Pb3Cu3Sb2WO14 (P321)

Pb3Cu3Sb2WO14 was derived from Pb3Zn3P2WO14 (P321) by replacing P by Sb, then replacing Zn by Cu.

Method
GPAW relaxed the cell in PBE, with GPAW's PBE PAW data sets, plane waves to 800 eV, Gaussian smearing of 0.1 eV. A copy was also relaxed with the machine-learned potential CHGNet 0.3.0.

Computing times, on virtual CPUs of a shared server
Method | k-points | One run
PBE (GPAW) | 4×4×6 | 15 min on 8 CPUs
CHGNet 0.3.0 | n/a | under 1 s on 1 CPU
One run is the wall time to compute the 23-atom cell from scratch, at fixed geometry with those k-points, plus any analysis of its bands, orbitals and charges, which differs between methods.

Spin-orbit coupling is left out of the properties listed below, though the crystal holds Pb, Sb and W. The spins were started parallel, and another order may lie lower.

Properties
Property | Method and value
Band gap (eV) | PBE gives 0.08
Formation energy (eV/atom) | PBE gives −1.116
Spin moment per atom (μB) | PBE gives 0.13
Volume per atom (Å³) | PBE gives 15.59, CHGNet 0.3.0 gives 15.53

The PBE gap is so narrow that the bands may be crossed or inverted.

Stability
At 0 K, CHGNet 0.3.0 finds it unstable, with imaginary vibration at the zone centre (down to 92i cm⁻¹).

Structure
data_Pb3Cu3Sb2WO14
_symmetry_space_group_name_H-M 'P321'
_symmetry_Int_Tables_number 150
_cell_length_a 8.721
_cell_length_b 8.721
_cell_length_c 5.445
_cell_angle_alpha 90
_cell_angle_beta 90
_cell_angle_gamma 120
loop_
_atom_site_label
_atom_site_fract_x
_atom_site_fract_y
_atom_site_fract_z
O1 0.2111 0.1129 0.2026
O2 0.6667 0.3333 0.1777
O3 0.2117 0.4345 0.3393
Sb1 0.3333 0.6667 0.4766
Cu1 0 0.2277 0.5
W1 0 0 0
Pb1 0 0.6111 0